Relaxed structures: Cs2AgRhF6

Films of Cs2AgRhF6 with (110) faces were cut to different thicknesses. Each has the bulk's composition, and bare surfaces. The in-plane lattice was held at the bulk's, and all atoms relaxed.

The (110) surface of Cs2AgRhF6 (Fm-3m), 6.2 Å film, relaxed in HSE06:
20
Lattice="6.3312 0 0 0 8.9536 0 0 0 18.932" pbc="T T F"
F 1.76 0 6.723
F 4.571 0 6.723
Cs 0 2.077 7.747
Cs 0 6.877 7.747
Ag 3.166 4.477 7.966
Rh 3.166 0 8.06
F 3.166 2.016 8.072
F 3.166 6.938 8.072
F 1.403 4.477 9.421
F 4.928 4.477 9.421
F 1.763 0 9.511
F 4.569 0 9.511
F 0 2.461 10.86
Rh 0 4.477 10.872
F 0 6.493 10.86
Ag 0 0 10.966
Cs 3.166 2.4 11.185
Cs 3.166 6.554 11.185
F 1.405 4.477 12.209
F 4.926 4.477 12.209

The (110) surface of Cs2AgRhF6 (Fm-3m), 6.2 Å film, relaxed in PBEsol:
20
Lattice="6.2081 0 0 0 8.7796 0 0 0 18.932" pbc="T T F"
F 1.701 0 6.688
F 4.508 0 6.688
Cs 0 2.043 7.804
Cs 0 6.736 7.804
Rh 3.104 0 8.032
Ag 3.104 4.39 7.956
F 3.104 2.029 8.054
F 3.104 6.751 8.054
F 1.695 0 9.482
F 4.513 0 9.482
F 1.409 4.39 9.45
F 4.799 4.39 9.45
F 0 2.361 10.878
Rh 0 4.39 10.9
F 0 6.419 10.878
Ag 0 0 10.976
Cs 3.104 2.347 11.128
Cs 3.104 6.433 11.128
F 1.403 4.39 12.244
F 4.805 4.39 12.244

The (110) surface of Cs2AgRhF6 (Fm-3m), 6.2 Å film, relaxed in r2SCAN:
20
Lattice="6.2538 0 0 0 8.8442 0 0 0 18.932" pbc="T T F"
F 1.718 0 6.678
F 4.536 0 6.678
Cs 0 2.075 7.788
Cs 0 6.769 7.788
Rh 3.127 0 8.022
F 3.127 2.036 8.04
Ag 3.127 4.422 7.953
F 3.127 6.808 8.04
F 1.71 0 9.475
F 4.544 0 9.475
F 1.417 4.422 9.457
F 4.837 4.422 9.457
F 0 2.386 10.892
Rh 0 4.422 10.91
F 0 6.458 10.892
Ag 0 0 10.979
Cs 3.127 2.347 11.144
Cs 3.127 6.497 11.144
F 1.409 4.422 12.254
F 4.845 4.422 12.254

The (110) surface of Cs2AgRhF6 (Fm-3m), 9.3 Å film, relaxed in HSE06:
30
Lattice="6.3312 0 0 0 8.9536 0 0 0 22.036" pbc="T T F"
F 1.747 0 6.566
F 4.584 0 6.566
Cs 0 2.039 7.689
Cs 0 6.915 7.689
Rh 3.166 0 7.89
F 3.166 2.029 7.911
F 3.166 6.925 7.911
Ag 3.166 4.477 8.085
F 1.716 0 9.296
F 4.615 0 9.296
F 1.373 4.477 9.576
F 4.958 4.477 9.576
Ag 0 0 11.018
Cs 3.166 2.156 11.018
F 0 2.497 11.018
Rh 0 4.477 11.018
F 0 6.456 11.018
Cs 3.166 6.798 11.018
F 1.373 4.477 12.46
F 4.958 4.477 12.46
F 1.716 0 12.74
F 4.615 0 12.74
Ag 3.166 4.477 13.952
Rh 3.166 0 14.146
F 3.166 2.029 14.125
F 3.166 6.925 14.125
Cs 0 2.039 14.347
Cs 0 6.915 14.347
F 1.747 0 15.47
F 4.584 0 15.47

The (110) surface of Cs2AgRhF6 (Fm-3m), 9.3 Å film, relaxed in PBEsol:
30
Lattice="6.2081 0 0 0 8.7796 0 0 0 22.036" pbc="T T F"
F 1.686 0 6.604
F 4.523 0 6.604
Cs 0 2.022 7.774
Cs 0 6.758 7.774
Rh 3.104 0 7.934
F 3.104 2.042 7.954
F 3.104 6.738 7.954
Ag 3.104 4.39 8.078
F 1.647 0 9.341
F 4.561 0 9.341
F 1.365 4.39 9.564
F 4.843 4.39 9.564
Ag 0 0 11.018
Cs 3.104 2.132 11.018
F 0 2.399 11.018
Rh 0 4.39 11.018
F 0 6.381 11.018
Cs 3.104 6.648 11.018
F 1.365 4.39 12.472
F 4.843 4.39 12.472
F 1.647 0 12.695
F 4.561 0 12.695
Ag 3.104 4.39 13.958
Rh 3.104 0 14.102
F 3.104 2.042 14.082
F 3.104 6.738 14.082
Cs 0 2.022 14.262
Cs 0 6.758 14.262
F 1.686 0 15.432
F 4.523 0 15.432

The (110) surface of Cs2AgRhF6 (Fm-3m), 9.3 Å film, relaxed in r2SCAN:
30
Lattice="6.2538 0 0 0 8.8442 0 0 0 22.036" pbc="T T F"
F 1.704 0 6.581
F 4.55 0 6.581
Cs 0 2.052 7.759
Cs 0 6.792 7.759
Rh 3.127 0 7.912
F 3.127 2.049 7.933
F 3.127 6.795 7.933
Ag 3.127 4.422 8.056
F 1.668 0 9.327
F 4.586 0 9.327
F 1.376 4.422 9.565
F 4.878 4.422 9.565
Ag 0 0 11.018
Cs 3.127 2.149 11.018
F 0 2.427 11.018
Rh 0 4.422 11.018
F 0 6.417 11.018
Cs 3.127 6.695 11.018
F 1.376 4.422 12.471
F 4.878 4.422 12.471
F 1.668 0 12.709
F 4.586 0 12.709
Ag 3.127 4.422 13.98
Rh 3.127 0 14.124
F 3.127 2.049 14.103
F 3.127 6.795 14.103
Cs 0 2.052 14.277
Cs 0 6.792 14.277
F 1.704 0 15.455
F 4.55 0 15.455

The (110) surface of Cs2AgRhF6 (Fm-3m), 12.4 Å film, relaxed in HSE06:
40
Lattice="6.3312 0 0 0 8.9536 0 0 0 25.1401" pbc="T T F"
F 1.754 0 6.583
F 4.578 0 6.583
Cs 0 2.041 7.676
Cs 0 6.913 7.676
Rh 3.166 0 7.914
F 3.166 2.026 7.929
F 3.166 6.928 7.929
Ag 3.166 4.477 7.996
F 1.717 0 9.326
F 4.614 0 9.326
F 1.376 4.477 9.469
F 4.956 4.477 9.469
F 0 2.491 10.909
Rh 0 4.477 10.906
F 0 6.462 10.909
Ag 0 0 11.036
Cs 3.166 2.196 11.017
Cs 3.166 6.758 11.017
F 1.4 4.477 12.315
F 4.931 4.477 12.315
F 1.765 0 12.825
F 4.566 0 12.825
Cs 0 2.281 14.123
Ag 3.166 4.477 14.104
Cs 0 6.673 14.123
Rh 3.166 0 14.234
F 3.166 1.985 14.231
F 3.166 6.968 14.231
F 1.79 0 15.671
F 4.541 0 15.671
F 1.448 4.477 15.814
F 4.883 4.477 15.814
Ag 0 0 17.144
F 0 2.451 17.211
Rh 0 4.477 17.226
F 0 6.503 17.211
Cs 3.166 2.436 17.465
Cs 3.166 6.518 17.465
F 1.412 4.477 18.557
F 4.919 4.477 18.557

The (110) surface of Cs2AgRhF6 (Fm-3m), 12.4 Å film, relaxed in PBEsol:
40
Lattice="6.2081 0 0 0 8.7796 0 0 0 25.1401" pbc="T T F"
F 1.693 0 6.638
F 4.515 0 6.638
Cs 0 2.02 7.789
Cs 0 6.76 7.789
Rh 3.104 0 7.974
F 3.104 2.038 7.987
Ag 3.104 4.39 8.031
F 3.104 6.741 7.987
F 1.646 0 9.386
F 4.562 0 9.386
F 1.375 4.39 9.513
F 4.833 4.39 9.513
Cs 3.104 2.162 11.032
F 0 2.394 10.954
Rh 0 4.39 10.958
F 0 6.386 10.954
Cs 3.104 6.618 11.032
Ag 0 0 11.076
F 1.404 4.39 12.377
F 4.804 4.39 12.377
F 1.7 0 12.763
F 4.508 0 12.763
Cs 0 2.228 14.108
Ag 3.104 4.39 14.064
Cs 0 6.552 14.108
Rh 3.104 0 14.182
F 3.104 1.996 14.186
F 3.104 6.784 14.186
F 1.729 0 15.627
F 4.479 0 15.627
F 1.458 4.39 15.754
F 4.75 4.39 15.754
Ag 0 0 17.109
F 0 2.352 17.153
Rh 0 4.39 17.166
F 0 6.428 17.153
Cs 3.104 2.37 17.351
Cs 3.104 6.41 17.351
F 1.411 4.39 18.502
F 4.797 4.39 18.502

The (110) surface of Cs2AgRhF6 (Fm-3m), 12.4 Å film, relaxed in r2SCAN:
40
Lattice="6.2538 0 0 0 8.8442 0 0 0 25.1401" pbc="T T F"
F 1.712 0 6.605
F 4.542 0 6.605
Cs 0 2.05 7.757
Cs 0 6.794 7.757
Rh 3.127 0 7.943
F 3.127 2.045 7.954
Ag 3.127 4.422 8.001
F 3.127 6.799 7.954
F 1.667 0 9.363
F 4.587 0 9.363
F 1.384 4.422 9.501
F 4.87 4.422 9.501
F 0 2.422 10.942
Rh 0 4.422 10.945
F 0 6.422 10.942
Cs 3.127 2.178 11.026
Cs 3.127 6.666 11.026
Ag 0 0 11.062
F 1.409 4.422 12.365
F 4.845 4.422 12.365
F 1.718 0 12.775
F 4.536 0 12.775
Cs 0 2.244 14.114
Ag 3.127 4.422 14.078
Cs 0 6.6 14.114
Rh 3.127 0 14.195
F 3.127 2 14.198
F 3.127 6.844 14.198
F 1.743 0 15.639
F 4.511 0 15.639
F 1.46 4.422 15.777
F 4.794 4.422 15.777
Ag 0 0 17.139
F 0 2.377 17.186
Rh 0 4.422 17.197
F 0 6.467 17.186
Cs 3.127 2.372 17.383
Cs 3.127 6.472 17.383
F 1.415 4.422 18.535
F 4.839 4.422 18.535
